Relaxed structures: Ti2Pd

In Ti2Pd, one Ti atom in 18 was replaced by V, Mn or Ta. All runs used one cell of 27 atoms, in which the atoms and the lattice relaxed.

V substituting for Ti in Ti2Pd (I4/mmm), 1 in 18, relaxed in r2SCAN:
{"group": "I4mm", "cell": {"a": 9.281, "c": 9.917}, "sites": [["Pd", "2a", 0, 0, 0.6676], ["Pd", "8c", 0.1625, 0.1625, 0.1646], ["Pd", "8d", 0, 0.3346, 0.6675], ["Ti", "2a", 0, 0, 0.3327], ["Ti", "8c", 0.1665, 0.1665, 0.831], ["Ti", "8c", 0.167, 0.167, 0.5045], ["Ti", "8d", 0, 0.3327, 0.3315], ["Ti", "8d", 0, 0.3328, 0.003], ["V", "2a", 0, 0, 0.991]]}

V substituting for Ti in Ti2Pd (I4/mmm), 1 in 18, relaxed in PBEsol:
{"group": "I4mm", "cell": {"a": 9.24, "c": 9.77}, "sites": [["Pd", "2a", 0, 0, 0.6673], ["Pd", "8c", 0.1625, 0.1625, 0.1647], ["Pd", "8d", 0, 0.3346, 0.6674], ["Ti", "2a", 0, 0, 0.3331], ["Ti", "8c", 0.1664, 0.1664, 0.8311], ["Ti", "8c", 0.1672, 0.1672, 0.5044], ["Ti", "8d", 0, 0.3327, 0.3316], ["Ti", "8d", 0, 0.3327, 0.0029], ["V", "2a", 0, 0, 0.9915]]}

V substituting for Ti in Ti2Pd (I4/mmm), 1 in 18, relaxed in r2SCAN+rVV10:
{"group": "I4mm", "cell": {"a": 9.257, "c": 9.874}, "sites": [["Pd", "2a", 0, 0, 0.6674], ["Pd", "8c", 0.1626, 0.1626, 0.1647], ["Pd", "8d", 0, 0.3345, 0.6675], ["Ti", "2a", 0, 0, 0.3327], ["Ti", "8c", 0.1665, 0.1665, 0.831], ["Ti", "8c", 0.1671, 0.1671, 0.5045], ["Ti", "8d", 0, 0.3327, 0.0031], ["Ti", "8d", 0, 0.3327, 0.3315], ["V", "2a", 0, 0, 0.9914]]}

V substituting for Ti in Ti2Pd (I4/mmm), 1 in 18, relaxed in HSE06:
{"group": "I4mm", "cell": {"a": 9.184, "c": 10.081}, "sites": [["Pd", "2a", 0, 0, 0.6683], ["Pd", "8c", 0.1621, 0.1621, 0.1642], ["Pd", "8d", 0, 0.335, 0.6676], ["Ti", "2a", 0, 0, 0.3344], ["Ti", "8c", 0.1669, 0.1669, 0.8313], ["Ti", "8c", 0.1671, 0.1671, 0.5043], ["Ti", "8d", 0, 0.3325, 0.3327], ["Ti", "8d", 0, 0.3326, 0.0022], ["V", "2a", 0, 0, 0.9882]]}

Mn substituting for Ti in Ti2Pd (I4/mmm), 1 in 18, spin-polarized, relaxed in r2SCAN:
{"group": "I4mm", "cell": {"a": 9.301, "c": 9.91}, "sites": [["Mn", "2a", 0, 0, 0.9996], ["Pd", "2a", 0, 0, 0.6633], ["Pd", "8c", 0.1676, 0.1676, 0.1683], ["Pd", "8d", 0, 0.3327, 0.667], ["Ti", "2a", 0, 0, 0.3253], ["Ti", "8c", 0.1659, 0.1659, 0.5013], ["Ti", "8c", 0.1676, 0.1676, 0.8312], ["Ti", "8d", 0, 0.3336, 0.0041], ["Ti", "8d", 0, 0.334, 0.331]]}

Mn substituting for Ti in Ti2Pd (I4/mmm), 1 in 18, spin-polarized, relaxed in PBEsol:
{"group": "I4mm", "cell": {"a": 9.247, "c": 9.735}, "sites": [["Mn", "2a", 0, 0, 0.9875], ["Pd", "2a", 0, 0, 0.6643], ["Pd", "8c", 0.1641, 0.1641, 0.1671], ["Pd", "8d", 0, 0.3347, 0.6675], ["Ti", "2a", 0, 0, 0.3287], ["Ti", "8c", 0.1666, 0.1666, 0.8318], ["Ti", "8c", 0.1667, 0.1667, 0.5031], ["Ti", "8d", 0, 0.3326, 0.0035], ["Ti", "8d", 0, 0.3331, 0.3319]]}

Mn substituting for Ti in Ti2Pd (I4/mmm), 1 in 18, spin-polarized, relaxed in r2SCAN+rVV10:
{"group": "I4mm", "cell": {"a": 9.276, "c": 9.866}, "sites": [["Mn", "2a", 0, 0, 0.9993], ["Pd", "2a", 0, 0, 0.6634], ["Pd", "8c", 0.1675, 0.1675, 0.1682], ["Pd", "8d", 0, 0.3327, 0.667], ["Ti", "2a", 0, 0, 0.3252], ["Ti", "8c", 0.1659, 0.1659, 0.5014], ["Ti", "8c", 0.1674, 0.1674, 0.8313], ["Ti", "8d", 0, 0.3336, 0.0041], ["Ti", "8d", 0, 0.334, 0.331]]}

Mn substituting for Ti in Ti2Pd (I4/mmm), 1 in 18, spin-polarized, relaxed in HSE06:
{"group": "I4mm", "cell": {"a": 9.228, "c": 10.075}, "sites": [["Mn", "2a", 0, 0, 0.0058], ["Pd", "2a", 0, 0, 0.6625], ["Pd", "8c", 0.17, 0.17, 0.1695], ["Pd", "8d", 0, 0.331, 0.6665], ["Ti", "2a", 0, 0, 0.3251], ["Ti", "8c", 0.1653, 0.1653, 0.4994], ["Ti", "8c", 0.1684, 0.1684, 0.8316], ["Ti", "8d", 0, 0.3345, 0.3313], ["Ti", "8d", 0, 0.3347, 0.0034]]}

Ta substituting for Ti in Ti2Pd (I4/mmm), 1 in 18, relaxed in r2SCAN:
{"group": "I4mm", "cell": {"a": 9.311, "c": 9.972}, "sites": [["Pd", "2a", 0, 0, 0.6677], ["Pd", "8c", 0.1676, 0.1676, 0.1672], ["Pd", "8d", 0, 0.3336, 0.6666], ["Ta", "2a", 0, 0, 0.0003], ["Ti", "2a", 0, 0, 0.3313], ["Ti", "8c", 0.1665, 0.1665, 0.503], ["Ti", "8c", 0.1675, 0.1675, 0.8296], ["Ti", "8d", 0, 0.3335, 0.0027], ["Ti", "8d", 0, 0.3335, 0.3312]]}

Ta substituting for Ti in Ti2Pd (I4/mmm), 1 in 18, relaxed in PBEsol:
{"group": "I4mm", "cell": {"a": 9.274, "c": 9.818}, "sites": [["Pd", "2a", 0, 0, 0.6673], ["Pd", "8c", 0.1683, 0.1683, 0.1674], ["Pd", "8d", 0, 0.3333, 0.6666], ["Ta", "2a", 0, 0, 0.0015], ["Ti", "2a", 0, 0, 0.3308], ["Ti", "8c", 0.1664, 0.1664, 0.5024], ["Ti", "8c", 0.1672, 0.1672, 0.8299], ["Ti", "8d", 0, 0.3336, 0.0027], ["Ti", "8d", 0, 0.3337, 0.3311]]}

Ta substituting for Ti in Ti2Pd (I4/mmm), 1 in 18, relaxed in r2SCAN+rVV10:
{"group": "I4mm", "cell": {"a": 9.287, "c": 9.927}, "sites": [["Pd", "2a", 0, 0, 0.6677], ["Pd", "8c", 0.1678, 0.1678, 0.1672], ["Pd", "8d", 0, 0.3335, 0.6666], ["Ta", "2a", 0, 0, 0.0006], ["Ti", "2a", 0, 0, 0.3311], ["Ti", "8c", 0.1665, 0.1665, 0.5029], ["Ti", "8c", 0.1675, 0.1675, 0.8296], ["Ti", "8d", 0, 0.3335, 0.3311], ["Ti", "8d", 0, 0.3335, 0.0027]]}

Ta substituting for Ti in Ti2Pd (I4/mmm), 1 in 18, relaxed in HSE06:
{"group": "I4mm", "cell": {"a": 9.215, "c": 10.139}, "sites": [["Pd", "2a", 0, 0, 0.6691], ["Pd", "8c", 0.1667, 0.1667, 0.1671], ["Pd", "8d", 0, 0.3343, 0.6666], ["Ta", "2a", 0, 0, 0.9973], ["Ti", "2a", 0, 0, 0.3334], ["Ti", "8c", 0.1667, 0.1667, 0.503], ["Ti", "8c", 0.1683, 0.1683, 0.8295], ["Ti", "8d", 0, 0.333, 0.3324], ["Ti", "8d", 0, 0.3334, 0.0014]]}
